Relaxed structures: Ga5NP4

In Ga5NP4, every Ga atom was replaced by B, Al or In. Each began in the structure of Ga5NP4, and the atoms and the lattice relaxed within its symmetry.

Al5NP4 (R3m), held on the lattice of Ga5NP4, relaxed in PBE (VASP):
{"group": "R3m", "cell": {"a": 3.779, "c": 46.171}, "sites": [["Al", "3a", 0, 0, 0.0001], ["Al", "3a", 0, 0, 0.1932], ["Al", "3a", 0, 0, 0.4037], ["Al", "3a", 0, 0, 0.5964], ["Al", "3a", 0, 0, 0.8079], ["N", "3a", 0, 0, 0.8491], ["P", "3a", 0, 0, 0.0517], ["P", "3a", 0, 0, 0.2445], ["P", "3a", 0, 0, 0.4553], ["P", "3a", 0, 0, 0.6481]]}
